Crystal record: CuCoF5 (Pnma)

The starting structure is that of LiVF5 (Pnma), with V replaced by Co, and Li replaced by Cu.

Method
VASP relaxed the atoms and the lattice in PBE+U, with PBE PAW potentials (F, Co, Cu), a 520 eV cutoff, Gaussian smearing of 0.05 eV, U = 3.32 eV on Co d and 4×3×3 k-points along the computed cell's own vectors. r2SCAN was run once at that geometry, with no U, from the same starting spins. The spins are collinear and spin–orbit coupling is left out, so no moment has an orbital part. An atom's moment is the part within a sphere round it, so the atoms' moments needn't add up to the cell's. In a test, such moments on V to Ni lay typically 0.2 to 0.4 μB from measured ordered moments. In a test, a search of spin orders like the one below ended with antiparallel spins for three in four known antiferromagnets, and with parallel ones for seven in eight ferromagnets.

Computing times, on virtual CPUs of a shared server
Method | k-points | Work | Runs | Total CPU time
PBE+U (VASP) | 4×3×3 | 1 cell of 28 atoms, relaxed | 27 | 37 h
r2SCAN (VASP) | 4×3×3 | 1 cell of 28 atoms, fixed geometry | 1 | 8.2 h
A total includes any relaxation, mostly from another method's geometry, and further runs for band edges, spin states, other properties or references, whose cells and meshes can differ.

The PBE+U formation energy is against the pure elements, each relaxed by the same method but with no U on Co. It includes the fitted corrections of Wang et al. (2021) that the Materials Project uses: −0.462 eV for each F and −1.638 eV for each Co. In a test on known compounds, such values lay typically 0.05 eV per atom from measured enthalpies, and over 0.18 in one case of ten. It doesn't show whether the crystal is stable against other compounds.

Structure
The crystal is orthorhombic (Pnma). Its 28-atom cell in POSCAR format:
CuCoF5
1.0
6.2009 0 0
0 7.5413 0
0 0 7.8923
F Co Cu
20 4 4
Direct
0.987 0.25 0.9619
0.9171 0.75 0.3822
0.9235 0.25 0.3052
0.7772 0.9946 0.6139
0.7772 0.5054 0.6139
0.7228 0.0054 0.1139
0.7228 0.4946 0.1139
0.5765 0.75 0.8052
0.5829 0.25 0.8822
0.513 0.75 0.4619
0.487 0.25 0.5381
0.4171 0.75 0.1178
0.4235 0.25 0.1948
0.2772 0.5054 0.8861
0.2772 0.9946 0.8861
0.2228 0.0054 0.3861
0.2228 0.4946 0.3861
0.0765 0.75 0.6948
0.0829 0.25 0.6178
0.013 0.75 0.0381
0.7657 0.75 0.6027
0.7343 0.25 0.1027
0.2657 0.75 0.8973
0.2343 0.25 0.3973
0.7791 0.25 0.5965
0.7209 0.75 0.0965
0.2791 0.25 0.9035
0.2209 0.75 0.4035

Spin moments in μB, in the same order of atoms:
PBE+U: −0.03 0.01 −0.02 0.09 0.09 −0.09 −0.09 0.02 −0.01 0.03 0.03 −0.01 0.02 −0.09 −0.09 0.09 0.09 −0.02 0.01 −0.03 3.18 −3.18 −3.18 3.18 −0.61 0.61 0.61 −0.61
r2SCAN: −0.04 0.03 −0.02 0.12 0.12 −0.12 −0.12 0.02 −0.03 0.04 0.04 −0.03 0.02 −0.12 −0.12 0.12 0.12 −0.02 0.03 −0.04 3.16 −3.16 −3.16 3.16 −0.69 0.69 0.69 −0.69

Results
Property | Method and value
Net spin moment of the 28-atom cell | PBE+U gives 0.00 μB, r2SCAN gives 0.00 μB
Formation energy | PBE+U gives −2.025 eV/atom
Volume | PBE+U gives 13.18 Å³ per atom

In PBE+U the state given has antiparallel spins that cancel, and a gap at the computed k-points. Its spins started with sizes of 4 μB on Co and 1 μB on Cu. The crystal was first relaxed from a start with parallel spins, and two other patterns of signs were then tried at that geometry. The lower lay 8 meV per atom of Co or Cu below the first state, so it was relaxed in its turn and is the one given. The first had antiparallel spins that don't cancel, with a net moment of 12.00 μB for this cell. So small a difference leaves the true order open. The same was done from low starting moments on Co, which ended 142 meV per atom higher, with no moment on Co. The relaxation kept the symmetry of the atoms and their starting spins. Any distortions of under 0.02 Å were then averaged out.